Relaxed structures: Cd2PCl

A uniaxial stress strained a sheet of Cd2PCl in its plane, at right angles to a shortest lattice vector. Positive strain is tensile. The atoms and the rest of the lattice relaxed, so that the only stress is the imposed one.

A sheet of Cd2PCl, relaxed in PBE (VASP):
4
Lattice="0 4.352 0 -3.7689 -2.176 0 0 0 16.9279" pbc="T T F"
Cd -1.256 2.176 6.577
P 0 0 6.711
Cd 0 0 9.196
Cl -1.256 2.176 10.388

A sheet of Cd2PCl, +0.8% uniaxial strain in its plane, at right angles to a shortest lattice vector, relaxed in PBE (VASP):
4
Lattice="0 4.3248 0 -3.7982 -2.1624 0 0 0 16.9279" pbc="T T F"
Cd -1.27 2.162 6.575
P -3.782 2.162 6.713
Cd -0.009 0 9.199
Cl -1.269 2.162 10.384

A sheet of Cd2PCl, +1.6% uniaxial strain in its plane, at right angles to a shortest lattice vector, relaxed in PBE (VASP):
4
Lattice="0 4.2996 0 -3.8283 -2.1498 0 0 0 16.9279" pbc="T T F"
Cd -1.284 2.15 6.574
P -3.798 2.15 6.714
Cd -0.016 0 9.203
Cl -1.283 2.15 10.38

A sheet of Cd2PCl, +2.4% uniaxial strain in its plane, at right angles to a shortest lattice vector, relaxed in PBE (VASP):
4
Lattice="0 4.279 0 -3.8585 -2.1395 0 0 0 16.9279" pbc="T T F"
Cd -1.296 2.139 6.575
P -3.815 2.139 6.715
Cd -0.024 0 9.205
Cl -1.296 2.139 10.377

A sheet of Cd2PCl, +2.4% uniaxial strain in its plane, at right angles to a shortest lattice vector, other dimensions held, relaxed in PBE (VASP):
4
Lattice="0 4.3509 0 -3.8585 -2.1755 0 0 0 16.9279" pbc="T T F"
Cd -1.29 2.175 6.599
P -3.834 2.175 6.712
Cd -0.019 0 9.198
Cl -1.288 2.175 10.362
